Relaxed structures: Zn5Se4Te

Biaxial strain was applied to Zn5Se4Te in the (100) plane. Positive strain is tensile. Indices refer to the conventional cell of the ordered crystal (I-4m2). The atoms and the rest of the lattice relaxed, so that the only stress is the imposed one.

Zn5Se4Te (I-4m2), relaxed in HSE06:
{"group": "I-4m2", "cell": {"a": 4.1, "c": 28.884}, "sites": [["Se", "4f", 0, 0.5, 0.0484], ["Se", "4f", 0, 0.5, 0.6452], ["Te", "2c", 0, 0.5, 0.25], ["Zn", "2a", 0, 0, 0], ["Zn", "4e", 0, 0, 0.1938], ["Zn", "4e", 0, 0, 0.4033]]}

Zn5Se4Te (I-4m2), relaxed in r2SCAN+D4:
{"group": "I-4m2", "cell": {"a": 4.063, "c": 28.553}, "sites": [["Se", "4f", 0, 0.5, 0.0483], ["Se", "4f", 0, 0.5, 0.6451], ["Te", "2c", 0, 0.5, 0.25], ["Zn", "2a", 0, 0, 0], ["Zn", "4e", 0, 0, 0.1937], ["Zn", "4e", 0, 0, 0.4034]]}

Zn5Se4Te (I-4m2), relaxed in HSEsol:
{"group": "I-4m2", "cell": {"a": 4.052, "c": 28.516}, "sites": [["Se", "4f", 0, 0.5, 0.0484], ["Se", "4f", 0, 0.5, 0.6452], ["Te", "2c", 0, 0.5, 0.25], ["Zn", "2a", 0, 0, 0], ["Zn", "4e", 0, 0, 0.1937], ["Zn", "4e", 0, 0, 0.4033]]}

Zn5Se4Te (I-4m2), -2% biaxial strain in the (100) plane, relaxed in HSE06:
{"group": "Imm2", "cell": {"a": 4.018, "b": 4.163, "c": 28.307}, "sites": [["Se", "2a", 0, 0, 0.1457], ["Se", "2a", 0, 0, 0.3556], ["Se", "2a", 0, 0, 0.549], ["Se", "2a", 0, 0, 0.9523], ["Te", "2a", 0, 0, 0.7506], ["Zn", "2b", 0, 0.5, 0.1929], ["Zn", "2b", 0, 0.5, 0.4028], ["Zn", "2b", 0, 0.5, 0.596], ["Zn", "2b", 0, 0.5, 0.8057], ["Zn", "2b", 0, 0.5, 0.9994]]}

Zn5Se4Te (I-4m2), -2% biaxial strain in the (100) plane, relaxed in PBEsol:
{"group": "Imm2", "cell": {"a": 3.973, "b": 4.119, "c": 27.923}, "sites": [["Se", "2a", 0, 0, 0.1457], ["Se", "2a", 0, 0, 0.3556], ["Se", "2a", 0, 0, 0.549], ["Se", "2a", 0, 0, 0.9524], ["Te", "2a", 0, 0, 0.7507], ["Zn", "2b", 0, 0.5, 0.1928], ["Zn", "2b", 0, 0.5, 0.4027], ["Zn", "2b", 0, 0.5, 0.5959], ["Zn", "2b", 0, 0.5, 0.8057], ["Zn", "2b", 0, 0.5, 0.9993]]}

Zn5Se4Te (I-4m2), -2% biaxial strain in the (100) plane, relaxed in r2SCAN:
{"group": "Imm2", "cell": {"a": 3.997, "b": 4.142, "c": 28.097}, "sites": [["Se", "2b", 0, 0.5, 0.1456], ["Se", "2b", 0, 0.5, 0.3557], ["Se", "2b", 0, 0.5, 0.549], ["Se", "2b", 0, 0.5, 0.9524], ["Te", "2b", 0, 0.5, 0.7506], ["Zn", "2a", 0, 0, 0.1928], ["Zn", "2a", 0, 0, 0.4028], ["Zn", "2a", 0, 0, 0.5959], ["Zn", "2a", 0, 0, 0.8058], ["Zn", "2a", 0, 0, 0.9994]]}

Zn5Se4Te (I-4m2), -2% biaxial strain in the (100) plane, relaxed in r2SCAN+D4:
{"group": "Imm2", "cell": {"a": 3.982, "b": 4.127, "c": 27.983}, "sites": [["Se", "2b", 0, 0.5, 0.1456], ["Se", "2b", 0, 0.5, 0.3558], ["Se", "2b", 0, 0.5, 0.549], ["Se", "2b", 0, 0.5, 0.9524], ["Te", "2b", 0, 0.5, 0.7507], ["Zn", "2a", 0, 0, 0.1928], ["Zn", "2a", 0, 0, 0.4028], ["Zn", "2a", 0, 0, 0.5959], ["Zn", "2a", 0, 0, 0.8058], ["Zn", "2a", 0, 0, 0.9993]]}

Zn5Se4Te (I-4m2), -2% biaxial strain in the (100) plane, relaxed in HSEsol:
{"group": "Imm2", "cell": {"a": 3.971, "b": 4.116, "c": 27.947}, "sites": [["Se", "2a", 0, 0, 0.1457], ["Se", "2a", 0, 0, 0.3557], ["Se", "2a", 0, 0, 0.549], ["Se", "2a", 0, 0, 0.9524], ["Te", "2a", 0, 0, 0.7507], ["Zn", "2b", 0, 0.5, 0.1928], ["Zn", "2b", 0, 0.5, 0.4027], ["Zn", "2b", 0, 0.5, 0.596], ["Zn", "2b", 0, 0.5, 0.8058], ["Zn", "2b", 0, 0.5, 0.9993]]}

Zn5Se4Te (I-4m2), -1% biaxial strain in the (100) plane, relaxed in HSE06:
{"group": "Imm2", "cell": {"a": 4.059, "b": 4.13, "c": 28.596}, "sites": [["Se", "2a", 0, 0, 0.1454], ["Se", "2a", 0, 0, 0.3552], ["Se", "2a", 0, 0, 0.5487], ["Se", "2a", 0, 0, 0.952], ["Te", "2a", 0, 0, 0.7503], ["Zn", "2b", 0, 0.5, 0.1934], ["Zn", "2b", 0, 0.5, 0.403], ["Zn", "2b", 0, 0.5, 0.5964], ["Zn", "2b", 0, 0.5, 0.806], ["Zn", "2b", 0, 0.5, 0.9997]]}

Zn5Se4Te (I-4m2), -1% biaxial strain in the (100) plane, relaxed in PBEsol:
{"group": "Imm2", "cell": {"a": 4.013, "b": 4.085, "c": 28.208}, "sites": [["Se", "2b", 0, 0.5, 0.1454], ["Se", "2b", 0, 0.5, 0.3552], ["Se", "2b", 0, 0.5, 0.5487], ["Se", "2b", 0, 0.5, 0.952], ["Te", "2b", 0, 0.5, 0.7503], ["Zn", "2a", 0, 0, 0.1933], ["Zn", "2a", 0, 0, 0.403], ["Zn", "2a", 0, 0, 0.5963], ["Zn", "2a", 0, 0, 0.806], ["Zn", "2a", 0, 0, 0.9997]]}

Zn5Se4Te (I-4m2), -1% biaxial strain in the (100) plane, relaxed in r2SCAN:
{"group": "Imm2", "cell": {"a": 4.038, "b": 4.109, "c": 28.384}, "sites": [["Se", "2a", 0, 0, 0.1453], ["Se", "2a", 0, 0, 0.3553], ["Se", "2a", 0, 0, 0.5486], ["Se", "2a", 0, 0, 0.952], ["Te", "2a", 0, 0, 0.7503], ["Zn", "2b", 0, 0.5, 0.1933], ["Zn", "2b", 0, 0.5, 0.4031], ["Zn", "2b", 0, 0.5, 0.5963], ["Zn", "2b", 0, 0.5, 0.8061], ["Zn", "2b", 0, 0.5, 0.9997]]}

Zn5Se4Te (I-4m2), -1% biaxial strain in the (100) plane, relaxed in r2SCAN+D4:
{"group": "Imm2", "cell": {"a": 4.023, "b": 4.094, "c": 28.268}, "sites": [["Se", "2b", 0, 0.5, 0.1453], ["Se", "2b", 0, 0.5, 0.3553], ["Se", "2b", 0, 0.5, 0.5486], ["Se", "2b", 0, 0.5, 0.952], ["Te", "2b", 0, 0.5, 0.7503], ["Zn", "2a", 0, 0, 0.1932], ["Zn", "2a", 0, 0, 0.4031], ["Zn", "2a", 0, 0, 0.5963], ["Zn", "2a", 0, 0, 0.8061], ["Zn", "2a", 0, 0, 0.9997]]}

Zn5Se4Te (I-4m2), -1% biaxial strain in the (100) plane, relaxed in HSEsol:
{"group": "Imm2", "cell": {"a": 4.011, "b": 4.083, "c": 28.233}, "sites": [["Se", "2b", 0, 0.5, 0.1454], ["Se", "2b", 0, 0.5, 0.3552], ["Se", "2b", 0, 0.5, 0.5487], ["Se", "2b", 0, 0.5, 0.952], ["Te", "2b", 0, 0.5, 0.7503], ["Zn", "2a", 0, 0, 0.1933], ["Zn", "2a", 0, 0, 0.403], ["Zn", "2a", 0, 0, 0.5963], ["Zn", "2a", 0, 0, 0.806], ["Zn", "2a", 0, 0, 0.9997]]}

Zn5Se4Te (I-4m2), +1% biaxial strain in the (100) plane, relaxed in HSE06:
{"group": "Imm2", "cell": {"a": 4.072, "b": 4.141, "c": 29.174}, "sites": [["Se", "2a", 0, 0, 0.1455], ["Se", "2a", 0, 0, 0.355], ["Se", "2a", 0, 0, 0.5487], ["Se", "2a", 0, 0, 0.9519], ["Te", "2a", 0, 0, 0.7503], ["Zn", "2b", 0, 0.5, 0.1936], ["Zn", "2b", 0, 0.5, 0.403], ["Zn", "2b", 0, 0.5, 0.5965], ["Zn", "2b", 0, 0.5, 0.8059], ["Zn", "2b", 0, 0.5, 0.9998]]}

Zn5Se4Te (I-4m2), +1% biaxial strain in the (100) plane, relaxed in PBEsol:
{"group": "Imm2", "cell": {"a": 4.025, "b": 4.094, "c": 28.778}, "sites": [["Se", "2b", 0, 0.5, 0.1455], ["Se", "2b", 0, 0.5, 0.355], ["Se", "2b", 0, 0.5, 0.5487], ["Se", "2b", 0, 0.5, 0.9519], ["Te", "2b", 0, 0.5, 0.7503], ["Zn", "2a", 0, 0, 0.1935], ["Zn", "2a", 0, 0, 0.403], ["Zn", "2a", 0, 0, 0.5965], ["Zn", "2a", 0, 0, 0.8059], ["Zn", "2a", 0, 0, 0.9997]]}

Zn5Se4Te (I-4m2), +1% biaxial strain in the (100) plane, relaxed in r2SCAN:
{"group": "Imm2", "cell": {"a": 4.051, "b": 4.12, "c": 28.957}, "sites": [["Se", "2b", 0, 0.5, 0.1454], ["Se", "2b", 0, 0.5, 0.3551], ["Se", "2b", 0, 0.5, 0.5486], ["Se", "2b", 0, 0.5, 0.9519], ["Te", "2b", 0, 0.5, 0.7503], ["Zn", "2a", 0, 0, 0.1935], ["Zn", "2a", 0, 0, 0.4031], ["Zn", "2a", 0, 0, 0.5964], ["Zn", "2a", 0, 0, 0.8059], ["Zn", "2a", 0, 0, 0.9997]]}

Zn5Se4Te (I-4m2), +1% biaxial strain in the (100) plane, relaxed in r2SCAN+D4:
{"group": "Imm2", "cell": {"a": 4.035, "b": 4.104, "c": 28.84}, "sites": [["Se", "2a", 0, 0, 0.1454], ["Se", "2a", 0, 0, 0.3552], ["Se", "2a", 0, 0, 0.5486], ["Se", "2a", 0, 0, 0.9519], ["Te", "2a", 0, 0, 0.7503], ["Zn", "2b", 0, 0.5, 0.1934], ["Zn", "2b", 0, 0.5, 0.4031], ["Zn", "2b", 0, 0.5, 0.5964], ["Zn", "2b", 0, 0.5, 0.806], ["Zn", "2b", 0, 0.5, 0.9997]]}

Zn5Se4Te (I-4m2), +1% biaxial strain in the (100) plane, relaxed in HSEsol:
{"group": "Imm2", "cell": {"a": 4.022, "b": 4.092, "c": 28.803}, "sites": [["Se", "2a", 0, 0, 0.1455], ["Se", "2a", 0, 0, 0.3551], ["Se", "2a", 0, 0, 0.5487], ["Se", "2a", 0, 0, 0.9519], ["Te", "2a", 0, 0, 0.7503], ["Zn", "2b", 0, 0.5, 0.1935], ["Zn", "2b", 0, 0.5, 0.403], ["Zn", "2b", 0, 0.5, 0.5965], ["Zn", "2b", 0, 0.5, 0.8059], ["Zn", "2b", 0, 0.5, 0.9997]]}

Zn5Se4Te (I-4m2), +2% biaxial strain in the (100) plane, relaxed in HSE06:
{"group": "Imm2", "cell": {"a": 4.046, "b": 4.182, "c": 29.462}, "sites": [["Se", "2a", 0, 0, 0.1458], ["Se", "2a", 0, 0, 0.3551], ["Se", "2a", 0, 0, 0.5489], ["Se", "2a", 0, 0, 0.9521], ["Te", "2a", 0, 0, 0.7505], ["Zn", "2b", 0, 0.5, 0.1934], ["Zn", "2b", 0, 0.5, 0.4027], ["Zn", "2b", 0, 0.5, 0.5963], ["Zn", "2b", 0, 0.5, 0.8055], ["Zn", "2b", 0, 0.5, 0.9995]]}

Zn5Se4Te (I-4m2), +2% biaxial strain in the (100) plane, relaxed in PBEsol:
{"group": "Imm2", "cell": {"a": 3.998, "b": 4.135, "c": 29.062}, "sites": [["Se", "2b", 0, 0.5, 0.1458], ["Se", "2b", 0, 0.5, 0.3552], ["Se", "2b", 0, 0.5, 0.5489], ["Se", "2b", 0, 0.5, 0.9521], ["Te", "2b", 0, 0.5, 0.7506], ["Zn", "2a", 0, 0, 0.1933], ["Zn", "2a", 0, 0, 0.4027], ["Zn", "2a", 0, 0, 0.5963], ["Zn", "2a", 0, 0, 0.8055], ["Zn", "2a", 0, 0, 0.9995]]}

Zn5Se4Te (I-4m2), +2% biaxial strain in the (100) plane, relaxed in r2SCAN:
{"group": "Imm2", "cell": {"a": 4.025, "b": 4.16, "c": 29.244}, "sites": [["Se", "2a", 0, 0, 0.1457], ["Se", "2a", 0, 0, 0.3553], ["Se", "2a", 0, 0, 0.5489], ["Se", "2a", 0, 0, 0.9521], ["Te", "2a", 0, 0, 0.7505], ["Zn", "2b", 0, 0.5, 0.1933], ["Zn", "2b", 0, 0.5, 0.4028], ["Zn", "2b", 0, 0.5, 0.5963], ["Zn", "2b", 0, 0.5, 0.8056], ["Zn", "2b", 0, 0.5, 0.9995]]}

Zn5Se4Te (I-4m2), +2% biaxial strain in the (100) plane, relaxed in r2SCAN+D4:
{"group": "Imm2", "cell": {"a": 4.008, "b": 4.145, "c": 29.125}, "sites": [["Se", "2b", 0, 0.5, 0.1457], ["Se", "2b", 0, 0.5, 0.3553], ["Se", "2b", 0, 0.5, 0.5489], ["Se", "2b", 0, 0.5, 0.9522], ["Te", "2b", 0, 0.5, 0.7505], ["Zn", "2a", 0, 0, 0.1933], ["Zn", "2a", 0, 0, 0.4028], ["Zn", "2a", 0, 0, 0.5962], ["Zn", "2a", 0, 0, 0.8056], ["Zn", "2a", 0, 0, 0.9995]]}

Zn5Se4Te (I-4m2), +2% biaxial strain in the (100) plane, relaxed in HSEsol:
{"group": "Imm2", "cell": {"a": 3.996, "b": 4.133, "c": 29.088}, "sites": [["Se", "2a", 0, 0, 0.1458], ["Se", "2a", 0, 0, 0.3552], ["Se", "2a", 0, 0, 0.5489], ["Se", "2a", 0, 0, 0.9521], ["Te", "2a", 0, 0, 0.7505], ["Zn", "2b", 0, 0.5, 0.1933], ["Zn", "2b", 0, 0.5, 0.4027], ["Zn", "2b", 0, 0.5, 0.5963], ["Zn", "2b", 0, 0.5, 0.8056], ["Zn", "2b", 0, 0.5, 0.9995]]}

Zn5Se4Te (I-4m2), +2% biaxial strain in the (100) plane, other dimensions held, relaxed in HSE06:
{"group": "Imm2", "cell": {"a": 4.1, "b": 4.182, "c": 29.462}, "sites": [["Se", "2b", 0, 0.5, 0.1456], ["Se", "2b", 0, 0.5, 0.355], ["Se", "2b", 0, 0.5, 0.5487], ["Se", "2b", 0, 0.5, 0.9519], ["Te", "2b", 0, 0.5, 0.7503], ["Zn", "2a", 0, 0, 0.1937], ["Zn", "2a", 0, 0, 0.403], ["Zn", "2a", 0, 0, 0.5965], ["Zn", "2a", 0, 0, 0.8058], ["Zn", "2a", 0, 0, 0.9997]]}

Zn5Se4Te (I-4m2), +2% biaxial strain in the (100) plane, other dimensions held, relaxed in PBEsol:
{"group": "Imm2", "cell": {"a": 4.054, "b": 4.135, "c": 29.062}, "sites": [["Se", "2a", 0, 0, 0.1456], ["Se", "2a", 0, 0, 0.355], ["Se", "2a", 0, 0, 0.5487], ["Se", "2a", 0, 0, 0.9519], ["Te", "2a", 0, 0, 0.7503], ["Zn", "2b", 0, 0.5, 0.1936], ["Zn", "2b", 0, 0.5, 0.4029], ["Zn", "2b", 0, 0.5, 0.5965], ["Zn", "2b", 0, 0.5, 0.8058], ["Zn", "2b", 0, 0.5, 0.9997]]}

Zn5Se4Te (I-4m2), +2% biaxial strain in the (100) plane, other dimensions held, relaxed in r2SCAN:
{"group": "Imm2", "cell": {"a": 4.079, "b": 4.16, "c": 29.244}, "sites": [["Se", "2b", 0, 0.5, 0.1455], ["Se", "2b", 0, 0.5, 0.3551], ["Se", "2b", 0, 0.5, 0.5486], ["Se", "2b", 0, 0.5, 0.9519], ["Te", "2b", 0, 0.5, 0.7503], ["Zn", "2a", 0, 0, 0.1936], ["Zn", "2a", 0, 0, 0.403], ["Zn", "2a", 0, 0, 0.5964], ["Zn", "2a", 0, 0, 0.8058], ["Zn", "2a", 0, 0, 0.9997]]}

Zn5Se4Te (I-4m2), +2% biaxial strain in the (100) plane, other dimensions held, relaxed in r2SCAN+D4:
{"group": "Imm2", "cell": {"a": 4.064, "b": 4.145, "c": 29.125}, "sites": [["Se", "2b", 0, 0.5, 0.1454], ["Se", "2b", 0, 0.5, 0.3551], ["Se", "2b", 0, 0.5, 0.5487], ["Se", "2b", 0, 0.5, 0.9519], ["Te", "2b", 0, 0.5, 0.7503], ["Zn", "2a", 0, 0, 0.1935], ["Zn", "2a", 0, 0, 0.403], ["Zn", "2a", 0, 0, 0.5964], ["Zn", "2a", 0, 0, 0.8059], ["Zn", "2a", 0, 0, 0.9997]]}

Zn5Se4Te (I-4m2), +2% biaxial strain in the (100) plane, other dimensions held, relaxed in HSEsol:
{"group": "Imm2", "cell": {"a": 4.052, "b": 4.133, "c": 29.088}, "sites": [["Se", "2a", 0, 0, 0.1456], ["Se", "2a", 0, 0, 0.355], ["Se", "2a", 0, 0, 0.5487], ["Se", "2a", 0, 0, 0.9519], ["Te", "2a", 0, 0, 0.7503], ["Zn", "2b", 0, 0.5, 0.1936], ["Zn", "2b", 0, 0.5, 0.403], ["Zn", "2b", 0, 0.5, 0.5965], ["Zn", "2b", 0, 0.5, 0.8058], ["Zn", "2b", 0, 0.5, 0.9997]]}
